Relaxed structures: V6AlSn

In V6AlSn, every Sn atom was replaced by Zn, Ga or Sb. Each began in the structure of V6AlSn, and the atoms and the lattice relaxed within its symmetry.

V6AlZn (Pm-3), relaxed in PBEsol:
{"group": "Pm-3", "cell": {"a": 4.726}, "sites": [["Al", "1a", 0, 0, 0], ["V", "6f", 0, 0.5, 0.2503], ["Zn", "1b", 0.5, 0.5, 0.5]]}

V6AlGa (Pm-3), relaxed in r2SCAN (doubtful):
{"group": "Pm-3", "cell": {"a": 4.767}, "sites": [["Al", "1a", 0, 0, 0], ["Ga", "1b", 0.5, 0.5, 0.5], ["V", "6f", 0, 0.5, 0.2501]]}

V6AlGa (Pm-3), relaxed in PBEsol:
{"group": "Pm-3", "cell": {"a": 4.736}, "sites": [["Al", "1a", 0, 0, 0], ["Ga", "1b", 0.5, 0.5, 0.5], ["V", "6f", 0, 0.5, 0.2491]]}

V6AlSb (Pm-3), relaxed in r2SCAN:
{"group": "Pm-3", "cell": {"a": 4.851}, "sites": [["Al", "1a", 0, 0, 0], ["Sb", "1b", 0.5, 0.5, 0.5], ["V", "6f", 0, 0.5, 0.2384]]}

V6AlSb (Pm-3), relaxed in PBEsol:
{"group": "Pm-3", "cell": {"a": 4.818}, "sites": [["Al", "1a", 0, 0, 0], ["Sb", "1b", 0.5, 0.5, 0.5], ["V", "6f", 0, 0.5, 0.2367]]}

V6AlGa (Pm-3), held on the lattice of V6AlSn, spin-polarized, relaxed in r2SCAN:
{"group": "Pm-3", "cell": {"a": 4.861}, "sites": [["Al", "1a", 0, 0, 0], ["Ga", "1b", 0.5, 0.5, 0.5], ["V", "6f", 0, 0.5, 0.2477]]}

V6AlGa (Pm-3), held on the lattice of V6AlSn, spin-polarized, relaxed in PBEsol:
{"group": "Pm-3", "cell": {"a": 4.828}, "sites": [["Al", "1a", 0, 0, 0], ["Ga", "1b", 0.5, 0.5, 0.5], ["V", "6f", 0, 0.5, 0.2493]]}
